Relaxed structures: Fe2Co2N

Biaxial strain was applied to Fe2Co2N in the (001) plane. Positive strain is tensile. The atoms and the rest of the lattice relaxed, so that the only stress is the imposed one.

Fe2Co2N (P4/mmm), -1.2% biaxial strain in the (001) plane, spin-polarized, relaxed in PBE (VASP):
{"group": "P4/mmm", "cell": {"a": 3.738, "c": 3.712}, "sites": [["Co", "1a", 0, 0, 0], ["Co", "1c", 0.5, 0.5, 0], ["Fe", "2e", 0, 0.5, 0.5], ["N", "1d", 0.5, 0.5, 0.5]]}

Fe2Co2N (P4/mmm), -2.4% biaxial strain in the (001) plane, spin-polarized, relaxed in PBE (VASP):
{"group": "P4/mmm", "cell": {"a": 3.693, "c": 3.742}, "sites": [["Co", "1a", 0, 0, 0], ["Co", "1c", 0.5, 0.5, 0], ["Fe", "2e", 0, 0.5, 0.5], ["N", "1d", 0.5, 0.5, 0.5]]}

Fe2Co2N (P4/mmm), -3.6% biaxial strain in the (001) plane, spin-polarized, relaxed in PBE (VASP):
{"group": "P4/mmm", "cell": {"a": 3.648, "c": 3.774}, "sites": [["Co", "1a", 0, 0, 0], ["Co", "1c", 0.5, 0.5, 0], ["Fe", "2e", 0, 0.5, 0.5], ["N", "1d", 0.5, 0.5, 0.5]]}

Fe2Co2N (P4/mmm), -3.6% biaxial strain in the (001) plane, other dimensions held, spin-polarized, relaxed in PBE (VASP):
{"group": "P4/mmm", "cell": {"a": 3.648, "c": 3.683}, "sites": [["Co", "1a", 0, 0, 0], ["Co", "1c", 0.5, 0.5, 0], ["Fe", "2e", 0, 0.5, 0.5], ["N", "1d", 0.5, 0.5, 0.5]]}
